Crystal record: MnCoPtNi5 (Pmmm)

The starting structure is that of MnNi3 (Pm-3m), with 1/6 of the Ni replaced by Co and 1/2 of the Mn replaced by Pt in one ordered arrangement.

Method
PBE: plane-wave DFT (Quantum ESPRESSO), gave the structure
PET-OMat-S: machine-learned potential, relaxed for itself

Computing times, on virtual CPUs of a shared server
Method | k-points | One run
PBE (Quantum ESPRESSO) | 9×7×7 | 5.1 min on 16 CPUs
PET-OMat-S | n/a | under 1 s on 1 CPU
One run is the wall time to compute the 8-atom cell from scratch, at fixed geometry with those k-points, plus any analysis of its bands, orbitals and charges, which differs between methods.

The density of states is a broadened average over interpolated bands, and can be 20% or more from the value at the Fermi level itself. The formation energy's elemental references include antiferromagnetic fcc Mn. Bulk MnCoPtNi5 was computed with parallel spins. At its relaxed geometry under PBE, one antiparallel start ends about 40 meV per magnetic atom higher, and no other order was tried.

Structure
The crystal is orthorhombic (Pmmm). Its primitive cell in extended XYZ format, in Å:
8
Lattice="3.6508 0 0 0 0 -5.1072 0 5.0869 0" pbc="T T T"
Mn 0 0 0
Co 0 2.543 0
Ni 0 0 -2.554
Ni 1.825 3.824 -1.258
Ni 1.825 1.263 -1.258
Ni 1.825 1.263 -3.849
Ni 1.825 3.824 -3.849
Pt 0 2.543 -2.554

Properties
Property | PBE | PET-OMat-S
Formation energy (eV/atom) | −0.071 | −0.071
Spin moment per atom (μB) | 1.06 | n/a
Volume per atom (Å³) | 11.86 | 11.73
Bulk modulus (GPa) | n/a | 180
Density of states at E_F (states/eV per atom) | 1.25 | n/a

It has no band gap in PBE, and the states at the Fermi level are mainly Ni d.

Stability
At 0 K, PET-OMat-S finds no imaginary vibration in a supercell of 64 atoms.